Tetragonal Ti5NbRu6 from first principles

The starting structure is that of TiRu (Pm-3m), with 1/6 of the Ti replaced by Nb in one ordered arrangement.

How was it computed?
r2SCAN: meta-GGA DFT (VASP), gave the structure
PBEsol: plane-wave DFT (VASP), relaxed for itself
WC+SOC: all-electron DFT with the Wu-Cohen GGA (FLEUR), at the r2SCAN geometry
SevenNet-0: machine-learned potential, relaxed for itself

Computing times, on virtual CPUs of a shared Intel Xeon server
Method | k-points | One run
r2SCAN (VASP) | 7×7×7 | not given
r2SCAN (GPAW) | 7×7×7 | 20 min on 8 CPUs
PBEsol (VASP) | 7×7×7 | not given
WC+SOC (FLEUR) | 7×7×7 | not given
TPSS (VASP) | 7×7×7 | not given
SevenNet-0 | n/a | under 1 s on 1 CPU
One run is the wall time to compute the 12-atom cell from scratch, at fixed geometry with those k-points, plus any analysis of its bands, orbitals and charges, which differs between methods.

The density of states is a broadened average over interpolated bands, and can be 20% or more from the value at the Fermi level itself.

Where are the atoms?
The crystal is tetragonal (I4/mmm). Its primitive cell in extended XYZ format, in Å:
12
Lattice="0 -4.3636 0 -4.3636 0 0 2.1818 -2.1818 -9.2566" pbc="T T T"
Ti 0 -4.364 -6.16
Ti -2.182 -2.182 -6.141
Ti -2.182 -2.182 -3.097
Ti -2.182 -2.182 0
Ti 0 -4.364 -3.115
Nb 0 0 0
Ru 0 -2.182 -4.628
Ru -2.182 -4.364 -4.628
Ru -2.182 -4.364 -1.566
Ru 0 -2.182 -7.691
Ru 0 -2.182 -1.566
Ru -2.182 -4.364 -7.691

What does the calculation predict?
Method | Formation energy (eV/atom) | Bulk modulus (GPa) | Density of states within 0.4 eV of E_F (states/eV per atom)
r2SCAN | −0.758 | n/a | 0.42
PBEsol | −0.666 | n/a | 0.50
WC+SOC | n/a | n/a | 0.53
SevenNet-0 | −0.699 | 215 | n/a

What is known of its stability?
At 0 K, SevenNet-0 finds no imaginary vibration in a supercell of 48 atoms.